Relaxed structures: Ga2TeSe

In Ga2TeSe, one Ga atom in 16 (next to 1 Ga and 3 Te) was replaced by Zn or Hg. All runs used one cell of 32 atoms, in which the atoms and the lattice relaxed.

Ga2TeSe (P-6m2), relaxed in LDA (CP2K):
{"group": "P-6m2", "cell": {"a": 3.895, "c": 16.196}, "sites": [["Ga", "2g", 0, 0, 0.0746], ["Ga", "2h", "1/3", "2/3", 0.426], ["Se", "2h", "1/3", "2/3", 0.1417], ["Te", "2g", 0, 0, 0.3442]]}

Zn substituting for Ga (next to 1 Ga and 3 Te) in Ga2TeSe (P-6m2), 1 in 16, relaxed in PBE+D3(BJ) (GPAW):
{"group": "P3m1", "cell": {"a": 7.862, "c": 16.16}, "sites": [["Ga", "1a", 0, 0, 0.5704], ["Ga", "1b", "1/3", "2/3", 0.0761], ["Ga", "1b", "1/3", "2/3", 0.9237], ["Ga", "3d", 0.3338, 0.1669, 0.0764], ["Ga", "3d", 0.3338, 0.1669, 0.924], ["Ga", "3d", 0.5027, 0.0054, 0.5763], ["Ga", "3d", 0.5033, 0.0066, 0.4248], ["Se", "1a", 0, 0, 0.1446], ["Se", "1a", 0, 0, 0.8559], ["Se", "3d", 0.0004, 0.5002, 0.1449], ["Se", "3d", 0.5001, 0.0001, 0.8552], ["Te", "1b", "1/3", "2/3", 0.3451], ["Te", "1b", "1/3", "2/3", 0.6556], ["Te", "3d", 0.3304, 0.1652, 0.6598], ["Te", "3d", 0.3321, 0.1661, 0.3405], ["Zn", "1a", 0, 0, 0.4226]]}

Zn substituting for Ga (next to 1 Ga and 3 Te) in Ga2TeSe (P-6m2), 1 in 16, relaxed in LDA (CP2K):
{"group": "P3m1", "cell": {"a": 7.778, "c": 16.058}, "sites": [["Ga", "1a", 0, 0, 0.57], ["Ga", "1b", "1/3", "2/3", 0.0753], ["Ga", "1b", "1/3", "2/3", 0.9245], ["Ga", "3d", 0.3338, 0.1669, 0.0756], ["Ga", "3d", 0.3338, 0.1669, 0.9248], ["Ga", "3d", 0.5026, 0.0051, 0.5755], ["Ga", "3d", 0.5031, 0.0063, 0.4256], ["Se", "1a", 0, 0, 0.1428], ["Se", "1a", 0, 0, 0.8575], ["Se", "3d", 0.0003, 0.5002, 0.1432], ["Se", "3d", 0.5001, 0.0001, 0.8569], ["Te", "1b", "1/3", "2/3", 0.3465], ["Te", "1b", "1/3", "2/3", 0.6542], ["Te", "3d", 0.3307, 0.1653, 0.6583], ["Te", "3d", 0.3323, 0.1662, 0.3421], ["Zn", "1a", 0, 0, 0.4235]]}

Hg substituting for Ga (next to 1 Ga and 3 Te) in Ga2TeSe (P-6m2), 1 in 16, relaxed in PBE+D3(BJ) (GPAW):
{"group": "P3m1", "cell": {"a": 7.876, "c": 16.262}, "sites": [["Ga", "1a", 0, 0, 0.5905], ["Ga", "1b", "1/3", "2/3", 0.0756], ["Ga", "1b", "1/3", "2/3", 0.9242], ["Ga", "3d", 0.3338, 0.1669, 0.0756], ["Ga", "3d", 0.3339, 0.167, 0.9241], ["Ga", "3d", 0.5043, 0.0085, 0.5729], ["Ga", "3d", 0.5063, 0.0127, 0.4213], ["Hg", "1a", 0, 0, 0.4388], ["Se", "1a", 0, 0, 0.143], ["Se", "1a", 0, 0, 0.8565], ["Se", "3d", 0.0003, 0.5002, 0.1435], ["Se", "3d", 0.0005, 0.5002, 0.856], ["Te", "1b", "1/3", "2/3", 0.3474], ["Te", "1b", "1/3", "2/3", 0.6494], ["Te", "3d", 0.3361, 0.168, 0.3349], ["Te", "3d", 0.3429, 0.1715, 0.6633]]}

Hg substituting for Ga (next to 1 Ga and 3 Te) in Ga2TeSe (P-6m2), 1 in 16, relaxed in LDA (CP2K):
{"group": "P3m1", "cell": {"a": 7.791, "c": 16.17}, "sites": [["Ga", "1a", 0, 0, 0.5887], ["Ga", "1b", "1/3", "2/3", 0.0746], ["Ga", "1b", "1/3", "2/3", 0.9249], ["Ga", "3d", 0.3338, 0.1669, 0.0746], ["Ga", "3d", 0.3339, 0.1669, 0.9248], ["Ga", "3d", 0.5041, 0.0082, 0.5725], ["Ga", "3d", 0.5058, 0.0117, 0.4227], ["Hg", "1a", 0, 0, 0.4383], ["Se", "1a", 0, 0, 0.1413], ["Se", "1a", 0, 0, 0.8581], ["Se", "3d", 0.0003, 0.5002, 0.8577], ["Se", "3d", 0.0003, 0.5002, 0.1416], ["Te", "1b", "1/3", "2/3", 0.3488], ["Te", "1b", "1/3", "2/3", 0.6484], ["Te", "3d", 0.3375, 0.1688, 0.3365], ["Te", "3d", 0.3422, 0.1711, 0.6617]]}
